Computed properties of IrAuAg2 (Pmm2)

The starting structure is that of PtAu (P-6m2), with Pt replaced by equal parts of Ir and Ag and half of the Au replaced by Ag in one ordered arrangement.

The geometry is from PBE (VASP, 450 eV cutoff) under symmetry constraints. Values from the machine-learned potential PET-OMat-S and PBEsol (GPAW) follow a separate relaxation.

Computing times, on virtual CPUs of a shared server
Method | k-points | One run
PBE (VASP) | 13×8×7 | not given
PBEsol (GPAW) | 13×8×7 | 2.1 min on 2 CPUs
LAK (VASP) | 13×8×7 | not given
PET-OMat-S | n/a | under 1 s on 1 CPU
One run is the wall time to compute the 4-atom cell from scratch, at fixed geometry with those k-points, plus any analysis of its bands, orbitals and charges, which differs between methods.

The density of states is a broadened average over interpolated bands, and can be 20% or more from the value at the Fermi level itself. The Fermi velocity is from interpolated bands, which at times puts it 10 to 20% too low.

data_IrAuAg2
_symmetry_space_group_name_H-M 'Pmm2'
_symmetry_Int_Tables_number 25
_cell_length_a 2.834
_cell_length_b 4.806
_cell_length_c 4.944
_cell_angle_alpha 90
_cell_angle_beta 90
_cell_angle_gamma 90
loop_
_atom_site_label
_atom_site_fract_x
_atom_site_fract_y
_atom_site_fract_z
Ag1 0 0 0.6272
Ag2 0.5 0.5 0.5373
Ir1 0.5 0 0.1218
Au1 0 0.5 0.047

Property | PBE | PET-OMat-S | PBEsol
Formation energy (eV/atom) | 0.276 | 0.257 | 0.290
Volume per atom (Å³) | 16.84 | 16.79 | 16.07
Bulk modulus (GPa) | n/a | 149 | n/a
Density of states at E_F (states/eV per atom) | 0.74 | n/a | 0.69
Mean Fermi velocity (10⁵ m/s) | 4.0 | n/a | 4.2

It has no band gap in PBE, and the states at the Fermi level are mainly Ir d. With 17×10×10 k-points in place of 13×8×7, PBE gives a mean Fermi velocity of 4.4 × 10⁵ m/s.

At 0 K, PET-OMat-S finds no imaginary vibration in a supercell of 64 atoms. In PBE it is unstable against its elements.